Relaxed structures: In2Ga3N5

Biaxial strain was applied to In2Ga3N5 in the (0001) plane. Positive strain is tensile. Indices refer to the conventional cell of the ordered crystal (R3m). The atoms and the rest of the lattice relaxed, so that the only stress is the imposed one.

In2Ga3N5 (R3m), -1.2% biaxial strain in the (0001) plane, relaxed in PBEsol (VASP):
{"group": "R3m", "cell": {"a": 3.273, "c": 41.23}, "sites": [["Ga", "3a", 0, 0, 0.2005], ["Ga", "3a", 0, 0, 0.5961], ["Ga", "3a", 0, 0, 0.8049], ["In", "3a", 0, 0, 0.4039], ["In", "3a", 0, 0, 0.9973], ["N", "3a", 0, 0, 0.0489], ["N", "3a", 0, 0, 0.2475], ["N", "3a", 0, 0, 0.4564], ["N", "3a", 0, 0, 0.6425], ["N", "3a", 0, 0, 0.8519]]}

In2Ga3N5 (R3m), -2.4% biaxial strain in the (0001) plane, relaxed in PBEsol (VASP):
{"group": "R3m", "cell": {"a": 3.234, "c": 41.492}, "sites": [["Ga", "3a", 0, 0, 0.2007], ["Ga", "3a", 0, 0, 0.5962], ["Ga", "3a", 0, 0, 0.8051], ["In", "3a", 0, 0, 0.4043], ["In", "3a", 0, 0, 0.9975], ["N", "3a", 0, 0, 0.0487], ["N", "3a", 0, 0, 0.2473], ["N", "3a", 0, 0, 0.4563], ["N", "3a", 0, 0, 0.6422], ["N", "3a", 0, 0, 0.8518]]}

In2Ga3N5 (R3m), -3.6% biaxial strain in the (0001) plane, relaxed in PBEsol (VASP):
{"group": "R3m", "cell": {"a": 3.194, "c": 41.759}, "sites": [["Ga", "3a", 0, 0, 0.1947], ["Ga", "3a", 0, 0, 0.4037], ["Ga", "3a", 0, 0, 0.7992], ["In", "3a", 0, 0, 0.0022], ["In", "3a", 0, 0, 0.5954], ["N", "3a", 0, 0, 0.1484], ["N", "3a", 0, 0, 0.3581], ["N", "3a", 0, 0, 0.5438], ["N", "3a", 0, 0, 0.7529], ["N", "3a", 0, 0, 0.9515]]}

In2Ga3N5 (R3m), -3.6% biaxial strain in the (0001) plane, other dimensions held, relaxed in PBEsol (VASP):
{"group": "R3m", "cell": {"a": 3.194, "c": 40.971}, "sites": [["Ga", "3a", 0, 0, 0.1949], ["Ga", "3a", 0, 0, 0.404], ["Ga", "3a", 0, 0, 0.7994], ["In", "3a", 0, 0, 0.0024], ["In", "3a", 0, 0, 0.5955], ["N", "3a", 0, 0, 0.1482], ["N", "3a", 0, 0, 0.358], ["N", "3a", 0, 0, 0.5436], ["N", "3a", 0, 0, 0.7528], ["N", "3a", 0, 0, 0.9514]]}
